Mg2HfGeO6 (Cm)

Mg2HfGeO6 was built from MgGeO3 (C2/m; itself made from Ga2O3 by substitution) by replacing 50% of the Ge by Hf in an ordered pattern.

Method
We optimised the atoms and lattice with plane-wave PBEsol in VASP, keeping the symmetry. We then ran the hybrid HSE06 (VASP) and r2SCAN+rVV10 (VASP) on the result. For comparison we relaxed it with the machine-learned potential MACE-MPA-0.

Computing times, on virtual CPUs of a shared server
Method | k-points | One run
PBEsol (VASP) | 8×8×4 | 4.2 min on 1 CPU
r2SCAN+rVV10 (VASP) | 8×8×4 | 6.8 min on 2 CPUs
HSE06 (VASP) | 5×5×2 | 11 min on 8 CPUs
MACE-MPA-0 | n/a | under 1 s on 1 CPU
One run is the wall time to compute the 10-atom cell from scratch, at fixed geometry with those k-points, plus any analysis of its bands, orbitals and charges, which differs between methods.

Structure
The crystal is monoclinic, Cm (No. 8), with a = 11.767 Å, b = 3.058 Å, c = 6.419 Å, β = 108.6°. Its sites are O 2a (0.5237, 0, 0.764), 2a (0.4871, 0, 0.203), 2a (0.8286, 0, 0.466), 2a (0.1581, 0, 0.517), 2a (0.1838, 0, 0.148), 2a (0.8004, 0, 0.869); Mg 2a (0.8864, 0, 0.203), 2a (0.1293, 0, 0.817); Hf 2a (0.3548, 0, 0.702); Ge 2a (0.6477, 0, 0.312). Hf has 6 O at 1.90 to 2.24 Å; Ge has 6 O at 1.79 to 2.04 Å.

Properties
Property | Method and value
Band gap (eV) | PBEsol gives 3.04, HSE06 gives 4.79, r2SCAN+rVV10 gives 3.70
Formation energy (eV/atom) | PBEsol gives −2.658, MACE-MPA-0 gives −2.708
Volume per atom (Å³) | PBEsol gives 10.94, MACE-MPA-0 gives 11.92
Bulk modulus (GPa) | MACE-MPA-0 gives 121
Harmonic-mean electron mass (m_e) | PBEsol gives 0.408

In PBEsol the gap is nearly direct; the valence edge is mainly O p.

Stability
At 0 K, MACE-MPA-0 finds no imaginary vibration in a supercell of 20 atoms.